Cubic LiRuF6 from first principles

This crystal was built from NaRuF6 (Fm-3m) by replacing Na by Li.

We optimised the atoms and lattice with plane-wave HSE06 in our DFT code, keeping the symmetry. We then ran PBEsol+SOC (VASP) on the result. For comparison we relaxed it with r2SCAN (our DFT code) and the machine-learned potential SevenNet-0.

Computing times, on virtual CPUs of a shared AMD EPYC server
Method | k-points | One run
HSE06 (our DFT code) | 5×5×5 | 62 s on 2 CPUs
r2SCAN (our DFT code) | 5×5×5 | 22 s on 1 CPU
PBEsol+SOC (VASP) | 5×5×5 | not given
r2SCAN+D3(BJ)-ATM (our DFT code) | 5×5×5 | 17 s on 1 CPU
OFR2 (VASP) | 5×5×5 | not given
HSE03 (our DFT code) | 3×3×3 | 37 s on 1 CPU
SevenNet-0 | n/a | under 1 s on 1 CPU
One run is the wall time to compute the 8-atom cell from scratch, at fixed geometry with those k-points, plus any analysis of its bands, orbitals and charges, which differs between methods. Semilocal runs correct the energies, forces and stresses of HSE03 (our DFT code) for a coarse k-mesh, and a single run's time leaves them out.

Bulk LiRuF6 was computed with parallel spins. At its relaxed geometry under PBEsol, the lower of two antiparallel starts ends within 15 meV per magnetic atom, so the true order is left open.

The crystal is cubic, Fm-3m (No. 225), with a = 7.792 Å. Its sites are F 24e (0, 0, 0.262); Li 4a (0, 0, 0); Ru 4b (0, 0, 1/2). Li has 6 F at 2.04 Å; Ru has 6 F at 1.85 Å.

At 0 K, HSE06 finds it unstable, with imaginary vibration at the zone centre (down to 34i cm⁻¹).

Property | HSE06 | r2SCAN | PBEsol+SOC | SevenNet-0
Band gap (eV) | 3.59 | 1.91 | 0.92 | n/a
Formation energy (eV/atom) | −2.231 | −2.323 | n/a | −2.028
Spin moment per atom (μB) | 0.38 | 0.38 | 0.37 | n/a
Volume per atom (Å³) | 14.78 | 14.52 | n/a | 15.75
Bulk modulus (GPa) | n/a | n/a | n/a | 29
Shear modulus (GPa) | n/a | n/a | n/a | 9

PBEsol+DMFT in the program w2dynamics has no result, as its Monte Carlo chains stayed in different states.

A sample of this composition has been made, with a cell that fits R-3 (quoted by Mazej et al., 2007).